Relaxed structures: WSb2

The crystal structure of WSb2 was changed from Pnnm to I4/mcm or pyrite. The composition was held, and the atoms and the lattice relaxed within each structure's symmetry.

WSb2 (Pnnm), unstable to distortion according to a learned potential, relaxed in r2SCAN (VASP):
{"group": "Pnnm", "cell": {"a": 6.47, "b": 7.035, "c": 3.035}, "sites": [["Sb", "4g", 0.1767, 0.3586, 0], ["W", "2a", 0, 0, 0]]}

WSb2 (Pnnm), unstable to distortion according to a learned potential, relaxed in LAK (VASP):
{"group": "Pnnm", "cell": {"a": 6.539, "b": 7.119, "c": 3.073}, "sites": [["Sb", "4g", 0.1788, 0.3582, 0], ["W", "2a", 0, 0, 0]]}

WSb2 (I4/mcm), relaxed in r2SCAN (VASP):
{"group": "I4/mcm", "cell": {"a": 6.61, "c": 5.759}, "sites": [["Sb", "8h", 0.1555, 0.3445, 0], ["W", "4a", 0, 0, 0.25]]}

WSb2 (I4/mcm), relaxed in PBEsol (VASP):
{"group": "I4/mcm", "cell": {"a": 6.589, "c": 5.685}, "sites": [["Sb", "8h", 0.1559, 0.3441, 0], ["W", "4a", 0, 0, 0.25]]}

WSb2 (Pa-3), unstable to distortion according to a learned potential, relaxed in r2SCAN (VASP):
{"group": "Pa-3", "cell": {"a": 6.683}, "sites": [["Sb", "8c", 0.1336, 0.6336, 0.8664], ["W", "4a", 0, 0, 0]]}

WSb2 (Pa-3), unstable to distortion according to a learned potential, relaxed in PBEsol (VASP):
{"group": "Pa-3", "cell": {"a": 6.627}, "sites": [["Sb", "8c", 0.1361, 0.6361, 0.8639], ["W", "4a", 0, 0, 0]]}

WSb2 (Pa-3), unstable to distortion according to a learned potential, relaxed in LAK (VASP):
{"group": "Pa-3", "cell": {"a": 6.777}, "sites": [["Sb", "8c", 0.1349, 0.6349, 0.8651], ["W", "4a", 0, 0, 0]]}
